Relaxed structures: Sc3Pt2Al

In Sc3Pt2Al, a fraction x of the Al atoms was replaced by Ga. Every composition used one cell of 12 atoms with 2 of these sites, and the atoms and the lattice relaxed.

Sc3Pt2Al (Immm), relaxed in r2SCAN (our DFT code):
{"group": "Immm", "cell": {"a": 3.586, "b": 4.368, "c": 14.488}, "sites": [["Al", "2c", 0, 0, 0.5], ["Pt", "4j", 0, 0.5, 0.3634], ["Sc", "2a", 0, 0, 0], ["Sc", "4j", 0, 0.5, 0.1766]]}

Sc3Pt2Al (Immm), relaxed in SOGGA (VASP):
{"group": "Immm", "cell": {"a": 3.533, "b": 4.337, "c": 14.399}, "sites": [["Al", "2c", 0, 0, 0.5], ["Pt", "4j", 0, 0.5, 0.363], ["Sc", "2a", 0, 0, 0], ["Sc", "4j", 0, 0.5, 0.1766]]}

Sc3Pt2Al (Immm), relaxed in HSE06 (our DFT code):
{"group": "Immm", "cell": {"a": 3.564, "b": 4.407, "c": 14.488}, "sites": [["Al", "2c", 0, 0, 0.5], ["Pt", "4j", 0, 0.5, 0.3635], ["Sc", "2a", 0, 0, 0], ["Sc", "4j", 0, 0.5, 0.1767]]}

Sc6Pt4AlGa (C2/m), relaxed in SOGGA (VASP):
{"group": "C2/m", "cell": {"a": 5.57, "b": 14.462, "c": 5.57, "beta": 102.3}, "sites": [["Al", "2b", 0, 0.5, 0], ["Ga", "2c", 0, 0, 0.5], ["Pt", "8j", 0.2452, 0.3619, 0.7533], ["Sc", "2a", 0, 0, 0], ["Sc", "2d", 0, 0.5, 0.5], ["Sc", "8j", 0.2473, 0.1762, 0.7493]]}

Sc6Pt4AlGa (C2/m), relaxed in HSE06 (our DFT code):
{"group": "C2/m", "cell": {"a": 5.642, "b": 14.575, "c": 5.642, "beta": 102.5}, "sites": [["Al", "2b", 0, 0.5, 0], ["Ga", "2c", 0, 0, 0.5], ["Pt", "8j", 0.2454, 0.3624, 0.7538], ["Sc", "2a", 0, 0, 0], ["Sc", "2d", 0, 0.5, 0.5], ["Sc", "8j", 0.2483, 0.1765, 0.7496]]}

Sc3Pt2Ga (Immm), relaxed in SOGGA (VASP):
{"group": "Immm", "cell": {"a": 3.464, "b": 4.332, "c": 14.519}, "sites": [["Ga", "2c", 0, 0, 0.5], ["Pt", "4j", 0, 0.5, 0.3608], ["Sc", "2a", 0, 0, 0], ["Sc", "4j", 0, 0.5, 0.1759]]}
